Ba3Cr2S6 (I4/mmm)

This crystal was derived from Ba3Mn2S6 (I4/mmm) by replacing Mn by Cr.

Method
Our DFT code relaxed the cell in r2SCAN, with our DFT code's soft PAW datasets, plane waves to 500 eV, Gaussian smearing of 0.1 eV. That geometry also served for the hybrid HSE06 (VASP). A copy was also relaxed with PBEsol (our DFT code).

Computing times, on virtual CPUs of a shared AMD EPYC server
Method | k-points | One run
r2SCAN (our DFT code) | 7×7×7 | 2.3 min on 1 CPU
PBEsol (our DFT code) | 7×7×7 | 86 s on 1 CPU
r2SCAN (our DFT code, second run) | 7×7×7 | 85 s on 1 CPU
HSE06 (our DFT code) | 7×7×7 | 60 s on 16 CPUs
HSE06 (VASP) | 6×6×6 | not given
PBEsol+DMFT (w2dynamics) | 8×8×8 | not given
One run is the wall time to compute the 11-atom cell from scratch, at fixed geometry with those k-points, plus any analysis of its bands, orbitals and charges, which differs between methods. HSE06 (VASP) takes its exact exchange from every second k-point along each axis. DMFT's k-points and times are for primitive cells, which can have fewer atoms, and one run covers its bands and all the iterations of its loop.

The formation energy's elemental references include the S8 molecule. HSE06 tends to make a metal's bands too wide and its moments too large, so a GGA is often nearer to measurement. The density of states is a broadened average over interpolated bands, and can be 20% or more from the value at the Fermi level itself. Bulk Ba3Cr2S6 was computed with parallel spins. At its relaxed geometry under PBEsol, the lower of two antiparallel starts ends within 15 meV per magnetic atom, so the true order is left open.

Structure
data_Ba3Cr2S6
_symmetry_space_group_name_H-M 'I4/mmm'
_symmetry_Int_Tables_number 139
_cell_length_a 4.723
_cell_length_b 4.723
_cell_length_c 24.997
_cell_angle_alpha 90
_cell_angle_beta 90
_cell_angle_gamma 90
loop_
_atom_site_label
_atom_site_fract_x
_atom_site_fract_y
_atom_site_fract_z
S1 0 0 0.304
S2 0 0.5 0.0858
Cr1 0 0 0.3948
Ba1 0 0 0
Ba2 0 0 0.1769

Properties
Formation energy (eV/atom): r2SCAN gives −1.775, PBEsol gives −1.475
Spin moment per atom (μB): r2SCAN gives 0.55, HSE06 gives 0.55, PBEsol gives 0.55
Volume per atom (Å³): r2SCAN gives 25.35, PBEsol gives 23.96
Bulk modulus (GPa): PBEsol gives 57
Density of states within 0.4 eV of E_F (states/eV per atom): r2SCAN gives 0.17, HSE06 gives 0.05, PBEsol gives 0.35
Shear modulus (GPa): PBEsol gives 28

It has no band gap in r2SCAN. It has none in HSE06 either. Dynamical mean-field theory (PBEsol+DMFT in w2dynamics; U = 4.5 eV and J = 0.7 eV on Cr d; a static U of 3 eV on S p) describes the paramagnet at 600 K. Such results depend on U and J, and some true Mott insulators stay metals. The paramagnet is a metal whose carriers scatter strongly off the large moments of Cr, so no mass enhancement is given. It has unscreened d moments of up to 3.0 μB.

Stability
At 0 K, r2SCAN finds no imaginary vibration at the zone centre.